Relaxed structures: NiCu2Al

In NiCu2Al, every Ni atom was replaced by Ti or Co. Each began in the structure of NiCu2Al, and the atoms and the lattice relaxed within its symmetry.

NiCu2Al (P2/m), relaxed in PBEsol (VASP):
{"group": "P2/m", "cell": {"a": 4.157, "b": 2.706, "c": 4.288, "beta": 104.47}, "sites": [["Al", "1f", 0, 0.5, 0.5], ["Cu", "1a", 0, 0, 0], ["Cu", "1e", 0.5, 0.5, 0], ["Ni", "1g", 0.5, 0, 0.5]]}

CoCu2Al (P4/mmm), relaxed in PBEsol (VASP):
{"group": "P4/mmm", "cell": {"a": 3.487, "c": 3.757}, "sites": [["Al", "1d", 0.5, 0.5, 0.5], ["Co", "1b", 0, 0, 0.5], ["Cu", "2f", 0, 0.5, 0]]}

CoCu2Al (started in P4/mmm), relaxed in PBE (GPAW):
{"group": "P2/m", "cell": {"a": 3.545, "b": 3.543, "c": 3.812, "beta": 90.02}, "sites": [["Al", "1f", 0, 0.5, 0.5], ["Co", "1g", 0.5, 0, 0.5], ["Cu", "1a", 0, 0, 0], ["Cu", "1e", 0.5, 0.5, 0]]}

TiCu2Al (P2/m), held on the lattice of NiCu2Al, relaxed in PBEsol (VASP):
{"group": "P2/m", "cell": {"a": 4.157, "b": 2.706, "c": 4.288, "beta": 104.48}, "sites": [["Al", "1f", 0, 0.5, 0.5], ["Cu", "1a", 0, 0, 0], ["Cu", "1e", 0.5, 0.5, 0], ["Ti", "1g", 0.5, 0, 0.5]]}

TiCu2Al (P2/m), held on the lattice of NiCu2Al, relaxed in PBE (GPAW):
{"group": "P2/m", "cell": {"a": 4.236, "b": 2.73, "c": 4.376, "beta": 105.04}, "sites": [["Al", "1f", 0, 0.5, 0.5], ["Cu", "1a", 0, 0, 0], ["Cu", "1e", 0.5, 0.5, 0], ["Ti", "1g", 0.5, 0, 0.5]]}
